Relaxed structures: Pb7SnS8

In Pb7SnS8, one S atom in 16 (site 3 of 4) was replaced by P or As. All runs used one cell of 32 atoms, in which the atoms and the lattice relaxed.

Pb7SnS8 (P4/mmm), relaxed in SG4 (VASP):
{"group": "P4/mmm", "cell": {"a": 5.868, "c": 11.74}, "sites": [["Pb", "1b", 0, 0, 0.5], ["Pb", "1c", 0.5, 0.5, 0], ["Pb", "1d", 0.5, 0.5, 0.5], ["Pb", "4i", 0, 0.5, 0.2493], ["S", "2e", 0, 0.5, 0.5], ["S", "2f", 0, 0.5, 0], ["S", "2g", 0, 0, 0.245], ["S", "2h", 0.5, 0.5, 0.2499], ["Sn", "1a", 0, 0, 0]]}

P substituting for S (site 3 of 4) in Pb7SnS8 (P4/mmm), 1 in 16, relaxed in r2SCAN (our DFT code):
{"group": "Fmmm", "cell": {"a": 11.852, "b": 11.859, "c": 23.84}, "sites": [["P", "4b", 0, 0, 0.5], ["Pb", "8c", 0, 0.25, 0.25], ["Pb", "8g", 0.2457, 0, 0.5], ["Pb", "8h", 0, 0.246, 0.5], ["Pb", "8i", 0, 0, 0.1239], ["Pb", "8i", 0, 0, 0.3784], ["Pb", "16j", 0.25, 0.25, 0.125], ["S", "4a", 0, 0, 0], ["S", "8e", 0.25, 0.25, 0], ["S", "8f", 0.25, 0.25, 0.25], ["S", "8i", 0, 0, 0.2483], ["S", "16m", 0, 0.25, 0.1253], ["S", "16n", 0.25, 0, 0.3718], ["Sn", "8d", 0.25, 0, 0.25]]}

P substituting for S (site 3 of 4) in Pb7SnS8 (P4/mmm), 1 in 16, relaxed in PBEsol (our DFT code):
{"group": "Fmmm", "cell": {"a": 11.716, "b": 11.728, "c": 23.522}, "sites": [["P", "4b", 0, 0, 0.5], ["Pb", "8d", 0.25, 0, 0.25], ["Pb", "8g", 0.2465, 0, 0.5], ["Pb", "8h", 0, 0.2456, 0.5], ["Pb", "8i", 0, 0, 0.1237], ["Pb", "8i", 0, 0, 0.3781], ["Pb", "16j", 0.25, 0.25, 0.1248], ["S", "4a", 0, 0, 0], ["S", "8e", 0.25, 0.25, 0], ["S", "8f", 0.25, 0.25, 0.25], ["S", "8i", 0, 0, 0.2487], ["S", "16m", 0, 0.25, 0.1282], ["S", "16n", 0.25, 0, 0.1254], ["Sn", "8c", 0, 0.25, 0.25]]}

P substituting for S (site 3 of 4) in Pb7SnS8 (P4/mmm), 1 in 16, relaxed in SG4 (VASP):
{"group": "Fmmm", "cell": {"a": 11.681, "b": 11.699, "c": 23.459}, "sites": [["P", "4b", 0, 0, 0.5], ["Pb", "8d", 0.25, 0, 0.25], ["Pb", "8g", 0.2465, 0, 0.5], ["Pb", "8h", 0, 0.2457, 0.5], ["Pb", "8i", 0, 0, 0.1237], ["Pb", "8i", 0, 0, 0.3781], ["Pb", "16j", 0.25, 0.25, 0.1248], ["S", "4a", 0, 0, 0], ["S", "8e", 0.25, 0.25, 0], ["S", "8f", 0.25, 0.25, 0.25], ["S", "8i", 0, 0, 0.2488], ["S", "16m", 0, 0.25, 0.1285], ["S", "16n", 0.25, 0, 0.3745], ["Sn", "8c", 0, 0.25, 0.25]]}

P substituting for S (site 3 of 4) in Pb7SnS8 (P4/mmm), 1 in 16, relaxed in r2SCAN+rVV10 (our DFT code):
{"group": "Fmmm", "cell": {"a": 11.792, "b": 11.796, "c": 23.691}, "sites": [["P", "4b", 0, 0, 0.5], ["Pb", "8c", 0, 0.25, 0.25], ["Pb", "8g", 0.2457, 0, 0.5], ["Pb", "8h", 0, 0.2462, 0.5], ["Pb", "8i", 0, 0, 0.1238], ["Pb", "8i", 0, 0, 0.3782], ["Pb", "16j", 0.25, 0.25, 0.1249], ["S", "4a", 0, 0, 0], ["S", "8e", 0.25, 0.25, 0], ["S", "8f", 0.25, 0.25, 0.25], ["S", "8i", 0, 0, 0.2485], ["S", "16m", 0, 0.25, 0.1254], ["S", "16n", 0.25, 0, 0.1282], ["Sn", "8d", 0.25, 0, 0.25]]}

P substituting for S (site 3 of 4) in Pb7SnS8 (P4/mmm), 1 in 16, relaxed in HSE06 (our DFT code):
{"group": "Fmmm", "cell": {"a": 11.849, "b": 11.852, "c": 23.776}, "sites": [["P", "4b", 0, 0, 0.5], ["Pb", "8d", 0.25, 0, 0.25], ["Pb", "8g", 0.246, 0, 0.5], ["Pb", "8h", 0, 0.2452, 0.5], ["Pb", "8i", 0, 0, 0.1236], ["Pb", "8i", 0, 0, 0.3785], ["Pb", "16j", 0.25, 0.25, 0.1248], ["S", "4a", 0, 0, 0], ["S", "8e", 0.25, 0.25, 0], ["S", "8f", 0.25, 0.25, 0.25], ["S", "8i", 0, 0, 0.2483], ["S", "16m", 0, 0.25, 0.1286], ["S", "16n", 0.2499, 0, 0.1252], ["Sn", "8c", 0, 0.25, 0.25]]}

As substituting for S (site 3 of 4) in Pb7SnS8 (P4/mmm), 1 in 16, relaxed in r2SCAN (our DFT code):
{"group": "Fmmm", "cell": {"a": 11.867, "b": 11.881, "c": 23.896}, "sites": [["As", "4b", 0, 0, 0.5], ["Pb", "8c", 0, 0.25, 0.25], ["Pb", "8g", 0.2489, 0, 0.5], ["Pb", "8h", 0, 0.2489, 0.5], ["Pb", "8i", 0, 0, 0.1247], ["Pb", "8i", 0, 0, 0.3763], ["Pb", "16j", 0.25, 0.25, 0.125], ["S", "4a", 0, 0, 0], ["S", "8e", 0.25, 0.25, 0], ["S", "8f", 0.25, 0.25, 0.25], ["S", "8i", 0, 0, 0.2479], ["S", "16m", 0, 0.2497, 0.1255], ["S", "16n", 0.2498, 0, 0.1284], ["Sn", "8d", 0.25, 0, 0.25]]}

As substituting for S (site 3 of 4) in Pb7SnS8 (P4/mmm), 1 in 16, relaxed in PBEsol (our DFT code):
{"group": "Fmmm", "cell": {"a": 11.74, "b": 11.744, "c": 23.577}, "sites": [["As", "4b", 0, 0, 0.5], ["Pb", "8c", 0, 0.25, 0.25], ["Pb", "8g", 0.249, 0, 0.5], ["Pb", "8h", 0, 0.2495, 0.5], ["Pb", "8i", 0, 0, 0.1245], ["Pb", "8i", 0, 0, 0.3758], ["Pb", "16j", 0.25, 0.25, 0.1248], ["S", "4a", 0, 0, 0], ["S", "8e", 0.25, 0.25, 0], ["S", "8f", 0.25, 0.25, 0.25], ["S", "8i", 0, 0, 0.2482], ["S", "16m", 0, 0.2498, 0.1256], ["S", "16n", 0.2497, 0, 0.1283], ["Sn", "8d", 0.25, 0, 0.25]]}

As substituting for S (site 3 of 4) in Pb7SnS8 (P4/mmm), 1 in 16, relaxed in SG4 (VASP):
{"group": "Fmmm", "cell": {"a": 11.705, "b": 11.719, "c": 23.504}, "sites": [["As", "4b", 0, 0, 0.5], ["Pb", "8d", 0.25, 0, 0.25], ["Pb", "8g", 0.2496, 0, 0.5], ["Pb", "8h", 0, 0.249, 0.5], ["Pb", "8i", 0, 0, 0.1244], ["Pb", "8i", 0, 0, 0.3758], ["Pb", "16j", 0.25, 0.25, 0.1247], ["S", "4a", 0, 0, 0], ["S", "8e", 0.25, 0.25, 0], ["S", "8f", 0.25, 0.25, 0.25], ["S", "8i", 0, 0, 0.2483], ["S", "16m", 0, 0.2497, 0.1286], ["S", "16n", 0.2498, 0, 0.1256], ["Sn", "8c", 0, 0.25, 0.25]]}

As substituting for S (site 3 of 4) in Pb7SnS8 (P4/mmm), 1 in 16, relaxed in r2SCAN+rVV10 (our DFT code):
{"group": "Fmmm", "cell": {"a": 11.807, "b": 11.817, "c": 23.743}, "sites": [["As", "4b", 0, 0, 0.5], ["Pb", "8c", 0, 0.25, 0.25], ["Pb", "8g", 0.2488, 0, 0.5], ["Pb", "8h", 0, 0.249, 0.5], ["Pb", "8i", 0, 0, 0.1245], ["Pb", "8i", 0, 0, 0.3761], ["Pb", "16j", 0.25, 0.25, 0.1249], ["S", "4a", 0, 0, 0], ["S", "8e", 0.25, 0.25, 0], ["S", "8f", 0.25, 0.25, 0.25], ["S", "8i", 0, 0, 0.248], ["S", "16m", 0, 0.2498, 0.1255], ["S", "16n", 0.2498, 0, 0.1283], ["Sn", "8d", 0.25, 0, 0.25]]}

As substituting for S (site 3 of 4) in Pb7SnS8 (P4/mmm), 1 in 16, relaxed in HSE06 (our DFT code):
{"group": "Fmmm", "cell": {"a": 11.866, "b": 11.879, "c": 23.828}, "sites": [["As", "4b", 0, 0, 0.5], ["Pb", "8d", 0.25, 0, 0.25], ["Pb", "8g", 0.2496, 0, 0.5], ["Pb", "8h", 0, 0.2486, 0.5], ["Pb", "8i", 0, 0, 0.1253], ["Pb", "8i", 0, 0, 0.3757], ["Pb", "16j", 0.25, 0.25, 0.1252], ["S", "4a", 0, 0, 0], ["S", "8e", 0.25, 0.25, 0], ["S", "8f", 0.25, 0.25, 0.25], ["S", "8i", 0, 0, 0.2479], ["S", "16m", 0, 0.2497, 0.1281], ["S", "16n", 0.2498, 0, 0.1253], ["Sn", "8c", 0, 0.25, 0.25]]}
